Relaxed structures: AgAlSe2

Films of AgAlSe2 with (10-10) faces were cut to different thicknesses. Each has the bulk's composition, and bare surfaces. Indices refer to the conventional cell of the ordered crystal (R-3m). The in-plane lattice was held at the bulk's, and all atoms relaxed.

The (10-10) surface of AgAlSe2 (R-3m), 4.3 Å film, relaxed in r2SCAN (VASP):
16
Lattice="3.7341 0 0 0 22.9764 0 0 0 16.221" pbc="T T F"
Se 1.867 18.569 6.282
Al 1.867 4.322 6.677
Se 1.867 13.617 6.719
Se 0 10.304 7.316
Ag 1.867 16.272 7.71
Ag 0 7.911 7.838
Al 0 18.869 7.915
Se 0 5.38 7.988
Se 1.867 2.279 8.233
Al 1.867 11.766 8.306
Ag 1.867 22.724 8.383
Ag 0 14.363 8.511
Se 1.867 20.331 8.905
Al 0 3.336 9.544
Se 0 17.018 9.502
Se 0 12.066 9.939

The (10-10) surface of AgAlSe2 (R-3m), 4.3 Å film, relaxed in PBEsol (GPAW):
16
Lattice="3.7188 0 0 0 22.8285 0 0 0 16.221" pbc="T T F"
Se 1.859 18.317 6.175
Al 1.859 4.311 6.67
Se 1.859 13.557 6.733
Se 0 10.267 7.484
Ag 1.859 16.171 7.718
Al 0 18.669 7.813
Ag 0 7.87 7.896
Se 0 5.375 8.011
Se 1.859 2.235 8.21
Ag 1.859 22.568 8.325
Al 1.859 11.769 8.408
Ag 0 14.267 8.503
Se 1.859 20.171 8.737
Se 0 16.881 9.488
Al 0 3.299 9.551
Se 0 12.121 10.046

The (10-10) surface of AgAlSe2 (R-3m), 5.4 Å film, relaxed in r2SCAN (VASP):
20
Lattice="3.7341 0 0 0 22.9764 0 0 0 17.2947" pbc="T T F"
Se 1.867 18.196 5.54
Ag 1.867 15.784 6.289
Se 1.867 13.302 6.574
Al 0 18.894 6.941
Se 0 10.322 7.363
Al 1.867 4.024 7.579
Se 1.867 20.59 7.874
Ag 0 14.472 8.062
Se 0 5.511 8.309
Ag 1.867 0 8.647
Al 1.867 11.488 8.647
Se 0 17.466 8.986
Ag 0 8.505 9.233
Se 1.867 2.386 9.42
Al 1.867 18.952 9.716
Se 0 12.654 9.931
Al 0 4.082 10.353
Se 1.867 9.674 10.721
Ag 1.867 7.192 11.006
Se 1.867 4.781 11.755

The (10-10) surface of AgAlSe2 (R-3m), 5.4 Å film, relaxed in PBEsol (GPAW):
20
Lattice="3.7188 0 0 0 22.8285 0 0 0 17.2947" pbc="T T F"
Se 1.859 18.083 5.661
Ag 1.859 15.736 6.53
Se 1.859 13.251 6.732
Al 0 18.751 7.101
Se 0 10.322 7.297
Al 1.859 4.158 7.399
Se 1.859 20.401 8.09
Se 0 5.643 8.23
Ag 0 14.424 8.238
Ag 1.859 0 8.647
Al 1.859 11.414 8.647
Ag 0 8.404 9.057
Se 0 17.186 9.065
Se 1.859 2.427 9.204
Al 1.859 18.671 9.896
Se 0 12.507 9.998
Al 0 4.078 10.194
Se 1.859 9.577 10.563
Ag 1.859 7.092 10.764
Se 1.859 4.746 11.633

The (10-10) surface of AgAlSe2 (R-3m), 6.4 Å film, relaxed in r2SCAN (VASP):
24
Lattice="3.7341 0 0 0 22.9764 0 0 0 18.3684" pbc="T T F"
Se 1.867 18.652 6.172
Se 0 5.871 6.499
Ag 1.867 16.234 6.744
Se 1.867 13.684 7.113
Al 1.867 4.861 7.593
Se 1.867 2.448 7.668
Al 0 19.191 7.712
Ag 0 8.001 7.864
Se 0 10.451 8.404
Ag 0 15.173 8.529
Se 1.867 20.726 8.799
Al 1.867 12.381 9.017
Al 0 2.936 9.351
Se 0 17.568 9.569
Ag 1.867 0.145 9.84
Se 1.867 4.867 9.964
Ag 1.867 7.316 10.504
Se 0 12.87 10.701
Al 1.867 19.103 10.657
Al 0 10.456 10.776
Se 0 1.633 11.255
Ag 0 22.06 11.625
Se 1.867 9.447 11.87
Se 0 19.642 12.197

The (10-10) surface of AgAlSe2 (R-3m), 6.4 Å film, relaxed in PBEsol (GPAW):
24
Lattice="3.7188 0 0 0 22.8285 0 0 0 18.3684" pbc="T T F"
Se 1.859 18.573 6.157
Se 0 5.848 6.532
Ag 1.859 16.233 6.956
Se 1.859 13.674 7.106
Al 1.859 4.827 7.639
Se 1.859 2.388 7.678
Al 0 19.089 7.709
Ag 0 7.892 8.042
Se 0 10.41 8.344
Ag 0 14.994 8.583
Se 1.859 20.629 8.823
Al 1.859 12.286 9.005
Al 0 2.933 9.363
Se 0 17.419 9.546
Ag 1.859 0.225 9.786
Se 1.859 4.809 10.024
Ag 1.859 7.327 10.327
Al 0 10.392 10.729
Se 0 12.831 10.69
Al 1.859 18.958 10.659
Se 0 1.545 11.263
Ag 0 21.814 11.413
Se 1.859 9.371 11.837
Se 0 19.475 12.211
